Relaxed structures from a DFT study of Au on Ga's site in GaN (P63mc)

They can include metastable forms and reference structures, such as a clean host or a free molecule. Learned potentials proposed many of the starting structures, and made any amorphous part.

A periodic cell (AuGa69N70, charge +2), relaxed in r2SCAN:
140
Lattice="9.5516 5.5146 -5.1844 3.1839 11.0292 5.1844 11.1435 -2.7573 5.1844" pbc="T T T"
N 7.964 4.603 -3.234
N 11.14 4.607 -3.235
N 9.539 7.449 -3.094
Ga 6.363 3.674 -2.586
Ga 9.554 3.672 -2.586
Ga 7.922 6.423 -2.57
Ga 11.171 6.428 -2.579
N 6.369 3.675 -0.638
N 9.554 3.673 -0.637
N 12.739 3.678 -0.639
N 15.929 3.672 -0.642
N 7.964 6.433 -0.635
N 11.136 6.438 -0.64
N 14.327 6.433 -0.64
N 9.549 9.214 -0.598
N 12.735 9.189 -0.632
N 11.144 11.948 -0.629
Ga 3.194 1.846 0.006
Ga 6.37 1.841 0.008
Ga 9.552 1.833 -0.003
Ga 12.735 1.84 -0.004
Ga 4.783 4.594 0.006
Ga 7.963 4.587 0.003
Ga 11.143 4.592 -0.001
Ga 14.327 4.599 0
Ga 17.506 4.602 0.005
Ga 6.364 7.354 0.004
Ga 9.549 7.366 0.009
Ga 12.737 7.357 0.006
Ga 15.915 7.354 0.003
Ga 7.944 10.121 0.018
Ga 11.155 10.116 0.022
Ga 14.332 10.104 0.007
Ga 12.744 12.841 0.007
N 3.179 1.843 1.949
N 7.959 4.595 1.95
N 11.144 4.599 1.948
N 14.329 4.592 1.948
N 17.513 4.597 1.947
N 6.37 7.343 1.949
N 4.776 -0.917 1.954
N 6.37 1.836 1.958
N 9.554 1.841 1.962
N 12.734 1.841 1.96
N 15.918 1.835 1.956
N 1.598 4.618 1.976
N 4.775 4.588 1.954
N 9.551 7.355 1.953
N 12.733 7.352 1.953
N 15.921 7.353 1.953
N 19.088 7.381 1.973
N 7.956 10.112 1.962
N 11.146 10.113 1.968
N 14.327 10.111 1.959
N 17.505 10.122 1.955
N 9.552 12.869 1.961
N 12.736 12.87 1.958
N 15.917 12.873 1.953
Ga 4.78 0.918 2.595
Ga 7.961 0.92 2.592
Ga 11.145 0.927 2.577
Ga 14.324 0.92 2.592
Ga 3.187 3.683 2.609
Ga 6.369 3.677 2.597
Ga 9.551 3.687 2.589
Ga 12.735 3.685 2.589
Ga 15.912 3.673 2.593
Ga 4.78 6.426 2.596
Ga 7.963 6.433 2.592
Ga 11.141 6.436 2.59
Ga 14.327 6.432 2.581
Ga 17.506 6.439 2.6
Ga 6.372 9.177 2.586
Ga 9.551 9.193 2.594
Ga 12.738 9.191 2.593
Ga 15.919 9.194 2.592
Ga 19.092 9.222 2.605
Ga 7.961 11.946 2.593
Ga 14.33 11.949 2.592
Ga 11.146 11.95 2.599
Ga 17.509 11.958 2.591
Ga 15.924 14.705 2.592
Ga 20.688 6.536 2.655
N 9.486 -1.953 4.469
N 7.972 0.914 4.549
N 14.315 0.918 4.55
N 6.371 3.671 4.547
N 9.546 3.704 4.54
N 12.74 3.7 4.542
N 15.922 3.671 4.542
N 4.781 6.422 4.547
N 7.966 6.434 4.541
N 11.142 6.437 4.539
N 14.33 6.429 4.529
N 17.515 6.429 4.543
N 3.191 9.162 4.537
N 6.386 9.164 4.539
N 9.553 9.192 4.547
N 15.921 9.191 4.549
N 4.863 11.824 4.459
N 7.954 11.945 4.548
N 14.329 11.949 4.548
N 20.686 11.933 4.542
N 17.512 11.956 4.546
N 11.134 1.083 4.574
N 12.738 9.189 4.55
N 19.101 9.197 4.553
N 11.141 11.949 4.552
Au 11.148 -0.911 5.192
Ga 9.502 1.901 5.225
Ga 12.783 1.895 5.227
Ga 7.949 4.61 5.187
Ga 11.142 4.609 5.188
Ga 14.342 4.604 5.186
Ga 6.375 7.333 5.185
Ga 12.739 7.342 5.16
Ga 15.918 7.344 5.163
Ga 9.553 7.354 5.183
Ga 4.79 10.031 5.186
Ga 7.962 10.101 5.186
Ga 11.142 10.109 5.173
Ga 14.328 10.113 5.169
Ga 17.512 10.118 5.176
Ga 20.694 10.095 5.196
Ga 22.293 12.784 5.192
Ga 19.102 12.862 5.189
N 11.142 4.596 7.139
N 14.334 4.588 7.135
N 12.739 7.326 7.114
N 15.921 7.323 7.109
N 9.553 7.355 7.137
N 11.145 10.111 7.136
N 14.332 10.109 7.146
N 17.516 10.114 7.134
Ga 12.731 9.159 7.696
Ga 15.936 9.152 7.699
Ga 12.741 3.701 7.793
Ga 11.139 6.431 7.77
Ga 14.333 6.42 7.762
Ga 9.55 9.188 7.77

A periodic cell (AuGa69N70, charge -2), relaxed in r2SCAN:
140
Lattice="9.5516 5.5146 -5.1844 3.1839 11.0292 5.1844 11.1435 -2.7573 5.1844" pbc="T T T"
N 7.949 4.59 -3.22
N 11.156 4.584 -3.222
N 9.491 7.385 -2.807
Ga 6.367 3.67 -2.589
Ga 9.552 3.694 -2.594
Ga 11.132 6.44 -2.594
Ga 7.91 6.42 -2.546
N 6.368 3.67 -0.631
N 9.548 3.68 -0.636
N 12.726 3.673 -0.643
N 15.881 3.681 -0.638
N 7.919 6.41 -0.574
N 11.171 6.415 -0.601
N 14.331 6.432 -0.627
N 9.545 9.239 -0.573
N 12.728 9.188 -0.63
N 11.148 11.951 -0.631
Ga 9.548 7.354 -0.057
Ga 3.193 1.836 0.002
Ga 6.392 1.836 0.013
Ga 9.56 1.842 -0.003
Ga 12.744 1.84 -0.008
Ga 4.773 4.594 0.002
Ga 7.954 4.584 0.025
Ga 11.143 4.59 0.011
Ga 14.313 4.59 0.003
Ga 17.521 4.582 -0.008
Ga 12.736 7.348 0.009
Ga 15.927 7.348 0.002
Ga 6.355 7.352 0.026
Ga 7.944 10.121 0.025
Ga 11.145 10.12 0.019
Ga 14.319 10.104 0.001
Ga 12.737 12.877 0.001
N 9.546 1.84 1.933
N 12.751 1.84 1.929
N 9.551 7.355 1.935
N 4.781 -0.921 1.954
N 3.206 1.833 1.97
N 6.377 1.84 1.965
N 15.924 1.842 1.954
N 1.59 4.607 1.969
N 4.774 4.595 1.96
N 7.96 4.589 1.975
N 11.14 4.585 1.966
N 14.313 4.597 1.955
N 17.487 4.596 1.958
N 6.362 7.355 1.975
N 12.737 7.356 1.963
N 15.92 7.354 1.957
N 19.091 7.371 1.956
N 7.945 10.117 1.974
N 11.148 10.116 1.97
N 14.325 10.111 1.953
N 17.505 10.119 1.953
N 9.552 12.859 1.955
N 12.738 12.873 1.955
N 15.924 12.861 1.954
Ga 4.784 0.916 2.601
Ga 7.973 0.915 2.597
Ga 11.149 0.919 2.604
Ga 14.328 0.919 2.589
Ga 3.171 3.67 2.593
Ga 6.366 3.675 2.602
Ga 9.553 3.661 2.613
Ga 12.731 3.662 2.609
Ga 15.907 3.68 2.594
Ga 4.774 6.433 2.602
Ga 7.967 6.437 2.588
Ga 11.135 6.431 2.582
Ga 14.327 6.431 2.59
Ga 17.521 6.427 2.589
Ga 20.679 6.479 2.64
Ga 6.354 9.198 2.617
Ga 9.545 9.189 2.584
Ga 12.735 9.191 2.598
Ga 15.919 9.193 2.589
Ga 19.101 9.197 2.585
Ga 7.952 11.957 2.613
Ga 11.146 11.956 2.597
Ga 14.328 11.951 2.59
Ga 17.52 11.956 2.588
Ga 15.923 14.706 2.59
N 5.064 11.787 4.367
N 9.38 -1.931 4.47
N 7.954 0.922 4.548
N 14.337 0.926 4.542
N 11.139 1.116 4.465
N 7.966 6.432 4.546
N 11.144 6.432 4.537
N 14.331 6.437 4.533
N 17.516 6.425 4.546
N 3.186 9.183 4.541
N 9.556 9.187 4.539
N 12.738 9.189 4.541
N 15.924 9.194 4.537
N 19.1 9.186 4.537
N 20.684 11.916 4.549
N 11.163 11.95 4.541
N 14.334 11.95 4.536
N 17.518 11.956 4.531
N 6.361 3.677 4.554
N 9.53 3.701 4.558
N 12.757 3.701 4.556
N 15.914 3.679 4.553
N 4.775 6.424 4.555
N 6.387 9.148 4.56
N 8.015 11.952 4.559
Ga 9.569 1.828 5.178
Ga 12.715 1.825 5.184
Ga 7.956 4.601 5.184
Ga 11.144 4.587 5.179
Ga 14.328 4.605 5.191
Ga 6.376 7.339 5.186
Ga 12.736 7.348 5.176
Ga 15.922 7.347 5.164
Ga 9.559 7.354 5.182
Ga 4.781 10.114 5.183
Ga 7.958 10.112 5.181
Ga 11.144 10.112 5.177
Ga 14.326 10.112 5.183
Ga 17.523 10.123 5.163
Ga 20.688 10.102 5.187
Ga 19.114 12.874 5.18
Ga 22.286 12.891 5.18
Au 11.421 -1.056 5.452
N 11.144 4.599 7.137
N 14.332 4.597 7.145
N 12.74 7.342 7.113
N 15.919 7.33 7.096
N 9.56 7.356 7.135
N 11.139 10.119 7.114
N 14.332 10.11 7.117
N 17.537 10.128 7.094
Ga 15.938 9.187 7.715
Ga 12.737 3.682 7.78
Ga 11.156 6.439 7.785
Ga 14.33 6.444 7.775
Ga 9.563 9.198 7.784
Ga 12.737 9.191 7.791

A periodic cell (AuGa69N70, charge -1, atomic moments summing to 0.8 μB), relaxed in r2SCAN:
140
Lattice="9.5516 5.5146 -5.1844 3.1839 11.0292 5.1844 11.1435 -2.7573 5.1844" pbc="T T T"
N 7.958 4.603 -3.239
N 11.154 4.596 -3.218
N 9.636 7.401 -2.89
Ga 6.369 3.682 -2.594
Ga 9.554 3.692 -2.596
Ga 7.975 6.442 -2.57
Ga 11.205 6.418 -2.528
N 1.727 0.826 -0.692
N 6.369 3.679 -0.639
N 9.55 3.681 -0.64
N 12.73 3.67 -0.64
N 15.887 3.674 -0.645
N 7.953 6.429 -0.61
N 11.179 6.412 -0.574
N 14.334 6.433 -0.634
N 9.551 9.231 -0.574
N 12.733 9.189 -0.628
N 11.147 11.953 -0.634
Ga 3.173 1.831 0.008
Ga 6.375 1.843 0.003
Ga 9.553 1.84 -0.008
Ga 12.738 1.835 -0.003
Ga 4.771 4.593 0.001
Ga 7.958 4.595 0.008
Ga 11.145 4.578 0.023
Ga 14.315 4.592 0.002
Ga 17.498 4.595 -0.023
Ga 6.366 7.353 0.008
Ga 9.564 7.36 -0.022
Ga 12.751 7.353 0.021
Ga 15.926 7.354 -0.002
Ga 7.946 10.12 0.023
Ga 11.152 10.123 0.021
Ga 14.325 10.109 0.001
Ga 12.739 12.873 -0.002
N 9.545 1.839 1.934
N 12.739 1.836 1.942
N 17.518 4.592 1.945
N 9.554 7.355 1.946
N 4.774 -0.918 1.951
N 3.206 1.841 1.966
N 6.375 1.846 1.955
N 15.919 1.839 1.952
N 1.604 4.615 1.966
N 4.777 4.598 1.956
N 7.961 4.595 1.959
N 11.143 4.582 1.971
N 14.327 4.593 1.953
N 6.367 7.356 1.96
N 12.745 7.355 1.969
N 15.929 7.353 1.951
N 19.109 7.362 1.965
N 7.947 10.118 1.97
N 11.15 10.118 1.969
N 14.33 10.112 1.952
N 17.51 10.116 1.952
N 9.548 12.869 1.954
N 12.739 12.876 1.951
N 15.924 12.863 1.953
Ga 4.791 0.92 2.594
Ga 7.966 0.917 2.584
Ga 11.138 0.915 2.602
Ga 14.322 0.918 2.596
Ga 3.182 3.677 2.599
Ga 6.369 3.68 2.596
Ga 9.549 3.665 2.605
Ga 12.738 3.665 2.606
Ga 15.925 3.677 2.59
Ga 4.779 6.435 2.596
Ga 7.965 6.438 2.588
Ga 11.141 6.429 2.582
Ga 14.338 6.429 2.589
Ga 17.525 6.43 2.589
Ga 6.355 9.197 2.606
Ga 9.545 9.192 2.582
Ga 12.74 9.194 2.596
Ga 15.923 9.192 2.589
Ga 19.102 9.197 2.592
Ga 7.949 11.957 2.606
Ga 11.145 11.96 2.589
Ga 14.329 11.952 2.589
Ga 17.517 11.952 2.59
Ga 15.924 14.702 2.592
Ga 20.712 6.495 2.655
N 9.339 -1.962 4.36
N 7.956 0.924 4.538
N 11.13 1.082 4.493
N 6.364 3.679 4.549
N 15.923 3.676 4.545
N 4.777 6.428 4.549
N 7.963 6.435 4.542
N 11.14 6.429 4.532
N 14.339 6.432 4.532
N 17.514 6.429 4.544
N 3.187 9.184 4.537
N 9.546 9.189 4.533
N 12.736 9.191 4.542
N 15.922 9.191 4.536
N 19.096 9.188 4.545
N 14.329 11.949 4.536
N 17.511 11.947 4.539
N 20.678 11.92 4.54
N 11.149 11.959 4.532
N 14.327 0.919 4.551
N 9.532 3.699 4.553
N 12.752 3.692 4.555
N 6.378 9.162 4.554
N 7.982 11.954 4.555
Ga 9.555 1.846 5.188
Ga 12.721 1.832 5.191
Ga 7.955 4.605 5.184
Ga 11.142 4.59 5.178
Ga 14.335 4.6 5.187
Ga 6.374 7.344 5.184
Ga 12.737 7.338 5.152
Ga 9.555 7.355 5.177
Ga 15.922 7.352 5.176
Ga 4.784 10.108 5.189
Ga 7.954 10.113 5.179
Ga 11.132 10.119 5.152
Ga 14.331 10.112 5.177
Ga 17.511 10.114 5.181
Ga 20.686 10.1 5.187
Ga 19.102 12.867 5.18
Ga 22.28 12.855 5.162
Au 10.923 -1.057 5.415
N 11.143 4.595 7.135
N 14.337 4.599 7.139
N 12.735 7.324 7.088
N 15.916 7.348 7.118
N 9.555 7.355 7.13
N 11.117 10.126 7.088
N 14.323 10.109 7.119
N 17.511 10.116 7.126
Ga 12.711 9.178 7.679
Ga 12.743 3.69 7.778
Ga 11.147 6.434 7.772
Ga 14.328 6.442 7.768
Ga 9.553 9.195 7.772
Ga 15.912 9.19 7.784

A periodic cell (AuGa69N70, charge +1, atomic moments summing to 2.4 μB), relaxed in r2SCAN:
140
Lattice="9.5516 5.5146 -5.1844 3.1839 11.0292 5.1844 11.1435 -2.7573 5.1844" pbc="T T T"
N 7.955 4.59 -3.229
N 11.143 4.592 -3.229
N 9.551 7.35 -3.05
Ga 6.359 3.667 -2.586
Ga 9.55 3.673 -2.585
Ga 7.914 6.408 -2.557
Ga 11.186 6.409 -2.557
N 1.737 0.839 -0.697
N 6.367 3.673 -0.636
N 9.548 3.676 -0.638
N 12.73 3.676 -0.642
N 15.897 3.671 -0.641
N 7.951 6.428 -0.619
N 11.15 6.426 -0.618
N 14.327 6.433 -0.633
N 9.549 9.198 -0.618
N 12.734 9.189 -0.631
N 11.143 11.946 -0.634
Ga 6.38 1.839 0.007
Ga 9.548 1.837 -0.012
Ga 12.74 1.839 -0.014
Ga 3.235 1.858 0.017
Ga 4.786 4.601 0.008
Ga 7.957 4.587 0.01
Ga 11.14 4.585 0.008
Ga 14.312 4.596 0.004
Ga 17.458 4.61 0.012
Ga 6.36 7.356 0.01
Ga 9.551 7.352 0.002
Ga 12.739 7.355 0.013
Ga 15.912 7.359 0.004
Ga 7.95 10.112 0.008
Ga 11.148 10.111 0.013
Ga 14.327 10.109 0.006
Ga 12.737 12.857 0.004
N 9.541 1.845 1.942
N 12.746 1.846 1.94
N 4.772 -0.917 1.954
N 3.188 1.84 1.96
N 6.367 1.841 1.958
N 15.92 1.839 1.955
N 1.594 4.599 1.959
N 4.773 4.595 1.958
N 7.955 4.596 1.956
N 11.141 4.594 1.956
N 14.325 4.598 1.953
N 17.505 4.595 1.956
N 6.365 7.35 1.957
N 9.55 7.352 1.952
N 12.735 7.353 1.96
N 15.921 7.353 1.955
N 19.1 7.353 1.954
N 7.956 10.109 1.956
N 11.143 10.11 1.96
N 14.326 10.11 1.958
N 17.509 10.111 1.953
N 9.551 12.864 1.953
N 12.736 12.869 1.955
N 15.919 12.865 1.953
Ga 11.145 0.94 2.534
Ga 4.784 0.916 2.601
Ga 7.957 0.921 2.587
Ga 14.329 0.921 2.587
Ga 3.186 3.679 2.608
Ga 6.366 3.679 2.599
Ga 9.547 3.682 2.59
Ga 12.735 3.682 2.591
Ga 15.907 3.675 2.598
Ga 4.776 6.432 2.599
Ga 7.96 6.435 2.592
Ga 11.141 6.434 2.591
Ga 14.327 6.435 2.592
Ga 17.507 6.435 2.599
Ga 20.694 6.481 2.627
Ga 6.37 9.185 2.59
Ga 9.55 9.189 2.591
Ga 12.735 9.191 2.595
Ga 15.918 9.193 2.593
Ga 19.1 9.198 2.592
Ga 7.963 11.945 2.591
Ga 11.143 11.948 2.592
Ga 14.328 11.947 2.592
Ga 17.513 11.949 2.588
Ga 15.924 14.699 2.592
N 9.4 -1.927 4.482
N 7.957 0.919 4.545
N 14.333 0.922 4.545
N 11.148 1.09 4.481
N 6.366 3.678 4.55
N 9.546 3.694 4.543
N 12.743 3.695 4.545
N 15.918 3.677 4.549
N 4.777 6.431 4.55
N 7.963 6.435 4.544
N 11.141 6.433 4.542
N 14.329 6.434 4.541
N 17.51 6.43 4.546
N 3.183 9.187 4.545
N 6.379 9.177 4.544
N 9.55 9.188 4.542
N 12.733 9.189 4.549
N 15.919 9.191 4.548
N 19.101 9.185 4.541
N 7.978 11.945 4.545
N 11.145 11.948 4.542
N 14.328 11.947 4.547
N 17.512 11.947 4.539
N 20.68 11.93 4.543
Au 11.131 -0.919 5.195
Ga 9.515 1.873 5.195
Ga 12.777 1.874 5.2
Ga 7.951 4.606 5.186
Ga 11.143 4.602 5.186
Ga 14.335 4.606 5.191
Ga 6.373 7.341 5.186
Ga 12.733 7.346 5.171
Ga 9.552 7.353 5.183
Ga 15.917 7.35 5.173
Ga 4.787 10.06 5.197
Ga 7.965 10.106 5.187
Ga 11.136 10.111 5.171
Ga 14.324 10.108 5.171
Ga 17.515 10.113 5.171
Ga 20.688 10.096 5.188
Ga 22.273 12.813 5.197
Ga 19.096 12.863 5.187
N 11.143 4.592 7.137
N 14.329 4.594 7.142
N 12.733 7.339 7.125
N 15.918 7.342 7.127
N 9.552 7.353 7.136
N 11.13 10.116 7.125
N 14.326 10.11 7.144
N 17.522 10.115 7.126
Ga 12.715 9.18 7.717
Ga 15.936 9.183 7.721
Ga 12.736 3.685 7.785
Ga 11.137 6.429 7.773
Ga 14.326 6.431 7.772
Ga 9.544 9.189 7.774

A periodic cell (AuGa69N70, charge -1, atomic moments summing to 0.8 μB), relaxed in r2SCAN:
140
Lattice="9.5516 5.5146 -5.1844 3.1839 11.0292 5.1844 11.1435 -2.7573 5.1844" pbc="T T T"
N 7.952 4.589 -3.219
N 11.149 4.594 -3.227
N 9.515 7.372 -2.865
Ga 6.365 3.669 -2.584
Ga 9.554 3.686 -2.589
Ga 7.923 6.413 -2.53
Ga 11.142 6.423 -2.55
N 6.366 3.668 -0.63
N 9.551 3.679 -0.635
N 12.736 3.677 -0.644
N 15.914 3.679 -0.637
N 7.928 6.41 -0.574
N 11.165 6.415 -0.589
N 14.331 6.434 -0.634
N 9.548 9.225 -0.577
N 12.73 9.185 -0.633
N 11.147 11.949 -0.631
Ga 3.186 1.834 -0.01
Ga 6.378 1.834 0.012
Ga 9.554 1.84 -0.004
Ga 12.744 1.841 -0.01
Ga 4.771 4.592 0.004
Ga 7.955 4.58 0.028
Ga 11.146 4.583 0.021
Ga 14.324 4.593 0.001
Ga 17.521 4.6 0.006
Ga 12.74 7.349 0.015
Ga 6.357 7.351 0.027
Ga 9.546 7.353 -0.025
Ga 15.928 7.35 0.001
Ga 7.948 10.118 0.023
Ga 11.147 10.116 0.019
Ga 14.322 10.102 0.001
Ga 12.74 12.866 0.003
N 9.542 1.841 1.933
N 12.753 1.846 1.928
N 9.552 7.353 1.95
N 4.779 -0.919 1.955
N 3.174 1.831 1.954
N 6.367 1.836 1.964
N 15.925 1.841 1.956
N 1.587 4.603 1.964
N 4.771 4.59 1.96
N 7.959 4.587 1.975
N 11.143 4.586 1.97
N 14.326 4.597 1.952
N 17.506 4.592 1.96
N 6.362 7.352 1.975
N 12.741 7.354 1.965
N 15.925 7.352 1.955
N 19.1 7.367 1.961
N 7.949 10.113 1.972
N 11.15 10.114 1.969
N 14.327 10.11 1.954
N 17.509 10.119 1.955
N 9.553 12.862 1.955
N 12.738 12.871 1.956
N 15.922 12.865 1.954
Ga 4.77 0.92 2.595
Ga 7.968 0.918 2.596
Ga 11.151 0.936 2.593
Ga 14.326 0.922 2.589
Ga 3.169 3.67 2.592
Ga 6.365 3.673 2.602
Ga 9.553 3.664 2.613
Ga 12.739 3.67 2.606
Ga 15.915 3.678 2.597
Ga 4.774 6.428 2.602
Ga 7.965 6.434 2.592
Ga 11.14 6.431 2.589
Ga 14.332 6.432 2.591
Ga 17.523 6.431 2.593
Ga 20.684 6.474 2.646
Ga 6.357 9.193 2.608
Ga 9.549 9.189 2.589
Ga 12.738 9.191 2.599
Ga 15.922 9.192 2.589
Ga 19.103 9.198 2.588
Ga 14.329 11.949 2.59
Ga 7.955 11.953 2.602
Ga 11.146 11.953 2.597
Ga 17.518 11.955 2.588
Ga 15.921 14.707 2.589
N 4.959 11.822 4.407
N 9.427 -1.938 4.47
N 7.966 0.923 4.549
N 14.329 0.921 4.544
N 11.149 1.125 4.464
N 7.965 6.436 4.548
N 11.146 6.437 4.542
N 14.336 6.44 4.536
N 17.517 6.425 4.547
N 3.19 9.179 4.543
N 9.556 9.191 4.544
N 12.739 9.191 4.546
N 15.925 9.194 4.538
N 19.103 9.187 4.541
N 11.15 11.95 4.543
N 20.688 11.926 4.547
N 14.332 11.952 4.537
N 17.519 11.956 4.534
N 6.364 3.676 4.554
N 9.533 3.707 4.559
N 12.762 3.713 4.554
N 15.918 3.676 4.553
N 4.777 6.423 4.555
N 6.383 9.158 4.556
N 7.985 11.948 4.553
Ga 9.573 1.848 5.184
Ga 12.726 1.854 5.182
Ga 7.956 4.605 5.186
Ga 11.147 4.594 5.181
Ga 14.337 4.609 5.193
Ga 6.375 7.341 5.186
Ga 12.74 7.348 5.173
Ga 15.924 7.35 5.167
Ga 9.558 7.355 5.183
Ga 4.785 10.1 5.181
Ga 7.959 10.107 5.183
Ga 11.144 10.112 5.178
Ga 14.33 10.115 5.177
Ga 17.521 10.12 5.166
Ga 20.691 10.1 5.188
Ga 22.292 12.847 5.195
Ga 19.11 12.869 5.185
Au 11.21 -1.029 5.371
N 11.146 4.599 7.138
N 14.332 4.595 7.146
N 12.741 7.344 7.117
N 15.918 7.333 7.104
N 9.559 7.357 7.136
N 11.143 10.114 7.124
N 14.335 10.117 7.12
N 17.532 10.125 7.105
Ga 12.748 9.191 7.748
Ga 15.938 9.185 7.717
Ga 12.738 3.679 7.781
Ga 11.152 6.436 7.779
Ga 14.331 6.437 7.774
Ga 9.56 9.196 7.779

A periodic cell (AuGa35N36, atomic moments summing to 1.6 μB), relaxed in r2SCAN:
72
Lattice="9.5516 0 0 4.7758 8.2719 0 0 0 10.3689" pbc="T T T"
Ga 3.174 1.85 0.014
Ga 7.948 4.597 0.006
Ga 11.152 4.58 0.016
Ga 6.367 7.338 0.007
Au 9.397 1.749 0.141
N 6.384 1.832 1.941
N 4.782 4.594 1.946
N 9.556 7.351 1.946
N 12.743 7.362 1.941
N 3.202 1.837 1.958
N 7.97 4.593 1.956
N 11.156 4.602 1.959
N 6.377 7.354 1.955
N 9.612 1.869 2.234
Ga 1.641 0.905 2.643
Ga 4.791 0.915 2.586
Ga 7.968 0.918 2.621
Ga 3.192 3.675 2.595
Ga 6.375 3.674 2.583
Ga 9.568 3.721 2.647
Ga 4.783 6.435 2.583
Ga 7.965 6.431 2.591
Ga 11.151 6.441 2.584
N 4.78 0.916 4.534
N 3.19 3.679 4.543
N 6.372 3.683 4.531
N 4.785 6.432 4.531
N 7.968 6.436 4.541
N 11.145 6.436 4.533
N 1.625 0.906 4.588
N 7.953 0.913 4.568
N 9.558 3.709 4.591
Ga 3.202 1.843 5.194
Ga 6.359 1.848 5.167
Ga 9.565 1.844 5.152
Ga 4.781 4.597 5.181
Ga 7.955 4.605 5.191
Ga 11.159 4.607 5.194
Ga 6.375 7.342 5.19
Ga 12.741 7.338 5.166
Ga 9.557 7.355 5.185
N 3.181 1.837 7.137
N 6.334 1.846 7.103
N 9.538 1.822 7.115
N 4.769 4.587 7.134
N 7.945 4.59 7.135
N 11.143 4.584 7.137
N 6.362 7.331 7.134
N 9.545 7.344 7.139
N 12.728 7.312 7.103
Ga 1.58 0.909 7.737
Ga 7.923 0.894 7.675
Ga 9.542 3.659 7.74
Ga 4.765 0.913 7.773
Ga 3.179 3.669 7.777
Ga 6.359 3.669 7.769
Ga 4.769 6.423 7.767
Ga 7.952 6.423 7.781
Ga 11.136 6.419 7.774
N 7.763 0.802 9.559
N 1.692 0.858 9.668
N 4.748 0.917 9.73
N 3.186 3.676 9.732
N 6.364 3.673 9.725
N 9.552 3.793 9.666
N 4.774 6.432 9.723
N 7.955 6.428 9.731
N 11.129 6.407 9.727
Ga 6.347 1.835 10.352
Ga 4.776 4.596 10.366
Ga 9.546 7.346 10.363
Ga 12.723 7.328 10.353

A periodic cell (AuGa35N36, charge +2), relaxed in HSE06:
72
Lattice="9.5516 0 0 4.7758 8.2719 0 0 0 10.3689" pbc="T T T"
Ga 3.191 1.849 0.017
Ga 6.351 1.862 0.022
Ga 4.764 4.567 0.011
Ga 6.362 7.27 0.013
Ga 12.748 7.275 0.023
Ga 9.543 7.352 0.016
Ga 11.185 4.638 0.054
Ga 7.892 4.651 0.056
N 3.166 1.851 1.951
N 6.359 1.854 1.953
N 9.53 1.963 2.021
N 4.76 4.598 1.958
N 7.925 4.636 1.982
N 11.144 4.632 1.979
N 6.345 7.373 1.951
N 9.541 7.368 1.958
N 12.737 7.376 1.955
Ga 1.612 0.917 2.603
Ga 4.764 0.927 2.599
Ga 7.909 0.92 2.613
Ga 3.173 3.691 2.616
Ga 6.348 3.694 2.618
Ga 9.532 3.805 2.647
Ga 4.766 6.433 2.603
Ga 7.945 6.471 2.614
Ga 11.134 6.468 2.614
N 1.572 0.935 4.542
N 4.768 0.932 4.545
N 4.768 6.431 4.542
N 7.962 0.935 4.55
N 3.172 3.687 4.559
N 6.36 3.687 4.561
N 9.542 3.707 4.578
N 11.136 6.45 4.556
N 7.954 6.45 4.554
Ga 3.182 1.852 5.177
Ga 6.353 1.853 5.181
Ga 9.545 1.866 5.18
Ga 4.766 4.598 5.195
Ga 7.94 4.617 5.198
Ga 11.145 4.615 5.198
Ga 6.353 7.346 5.168
Ga 12.735 7.348 5.17
Ga 9.544 7.366 5.189
N 3.175 1.83 7.134
N 6.36 1.831 7.141
N 4.761 4.575 7.149
N 6.352 7.319 7.113
N 9.541 7.349 7.142
N 12.73 7.326 7.121
N 9.547 1.835 7.157
N 7.947 4.589 7.159
N 11.129 4.59 7.16
Ga 1.599 0.875 7.691
Ga 7.947 0.886 7.685
Ga 4.768 0.91 7.757
Ga 3.169 3.666 7.778
Ga 6.356 3.67 7.779
Ga 9.537 3.684 7.755
Ga 4.766 6.411 7.764
Ga 7.953 6.432 7.769
Ga 11.13 6.433 7.766
N 1.653 0.789 9.659
N 7.919 0.827 9.674
N 4.777 0.916 9.724
N 3.159 3.662 9.739
N 6.37 3.668 9.738
N 4.772 6.398 9.727
N 7.967 6.439 9.724
N 11.134 6.444 9.727
N 9.52 3.816 9.791
Au 9.571 1.855 10.345

A periodic cell (AuGa35N36, charge +1, net moment 3 μB), relaxed in HSE06:
72
Lattice="9.5516 0 0 4.7758 8.2719 0 0 0 10.3689" pbc="T T T"
Au 9.541 1.833 0.003
Ga 3.222 1.866 0.018
Ga 6.337 1.863 0.018
Ga 4.787 4.601 -0.001
Ga 7.939 4.622 0.011
Ga 11.186 4.613 0.017
Ga 6.381 7.318 0.012
Ga 12.741 7.311 0.017
Ga 9.556 7.353 0.002
N 4.78 4.595 1.948
N 3.19 1.84 1.957
N 6.369 1.839 1.957
N 7.963 4.595 1.954
N 11.15 4.593 1.956
N 6.372 7.349 1.954
N 12.739 7.348 1.956
N 9.556 7.351 1.951
N 9.555 1.834 2.12
Ga 1.636 0.894 2.622
Ga 4.779 0.913 2.598
Ga 7.923 0.894 2.625
Ga 3.193 3.679 2.601
Ga 6.368 3.679 2.599
Ga 9.555 3.72 2.623
Ga 4.781 6.428 2.598
Ga 7.968 6.434 2.597
Ga 11.143 6.434 2.597
N 4.784 0.919 4.543
N 3.195 3.681 4.545
N 6.375 3.682 4.543
N 4.786 6.434 4.543
N 7.971 6.438 4.542
N 11.149 6.437 4.542
N 1.608 0.917 4.562
N 7.958 0.916 4.565
N 9.56 3.688 4.563
Ga 3.202 1.847 5.18
Ga 6.364 1.848 5.18
Ga 9.559 1.84 5.168
Ga 4.785 4.599 5.186
Ga 7.958 4.605 5.182
Ga 11.162 4.604 5.181
Ga 6.377 7.343 5.181
Ga 12.744 7.341 5.18
Ga 9.56 7.355 5.187
N 3.195 1.844 7.128
N 6.359 1.844 7.129
N 9.552 1.835 7.138
N 4.78 4.595 7.139
N 7.953 4.598 7.13
N 11.158 4.597 7.128
N 6.371 7.341 7.13
N 12.739 7.338 7.128
N 9.555 7.352 7.14
Ga 1.609 0.911 7.712
Ga 7.944 0.907 7.709
Ga 9.556 3.69 7.711
Ga 4.777 0.918 7.769
Ga 3.191 3.677 7.771
Ga 6.369 3.677 7.771
Ga 4.78 6.43 7.77
Ga 7.964 6.433 7.772
Ga 11.145 6.431 7.769
N 7.82 0.838 9.664
N 1.734 0.851 9.666
N 4.778 0.92 9.728
N 3.197 3.683 9.73
N 6.378 3.68 9.73
N 9.564 3.832 9.662
N 4.785 6.439 9.729
N 7.97 6.438 9.726
N 11.147 6.433 9.727
